Relaxed structures: WMoS4

Sheets with different numbers of (100) layers were taken from layered WMoS4, stacked as in the bulk. Indices refer to the conventional cell of the ordered crystal (Cm). On the hexagonal axes of the simpler crystal in which Mo and W aren't told apart, (100) is of the type {0001}. Each sheet stands free in vacuum, and its atoms and in-plane lattice relaxed.

WMoS4 (Cm), relaxed in PBE+D3(BJ) (VASP):
{"group": "Cm", "cell": {"a": 12.158, "b": 3.155, "c": 5.466, "beta": 98.62}, "sites": [["Mo", "2a", 0.499, 0.5, 0.9988], ["S", "2a", 0.1293, 0.5, 0.8764], ["S", "2a", 0.1293, 0, 0.3765], ["S", "2a", 0.3685, 0, 0.7895], ["S", "2a", 0.3687, 0.5, 0.2895], ["W", "2a", 0.4991, 0, 0.5007]]}

A sheet of WMoS4 (Cm), 1 layer, relaxed in PBE+D3(BJ) (VASP):
6
Lattice="5.4673 0 0 0 3.1564 0 0 0 16.1355" pbc="T T F"
S 3.645 0 6.496
S 0.911 1.578 6.496
Mo 0.005 0 8.067
W 2.729 1.578 8.067
S 3.645 0 9.638
S 0.911 1.578 9.639

A sheet of WMoS4 (Cm), 2 layers, relaxed in PBE+D3(BJ) (VASP):
12
Lattice="5.4662 0 0 0 3.1557 0 0 0 22.146" pbc="T T F"
S 3.644 0 6.479
S 0.911 1.578 6.479
Mo 0.004 0 8.05
W 2.727 1.578 8.05
S 3.644 0 9.618
S 0.911 1.578 9.62
S 0 0 12.526
S 2.733 1.578 12.526
W 1.817 0 14.094
Mo 4.56 1.578 14.094
S 0 0 15.666
S 2.733 1.578 15.666
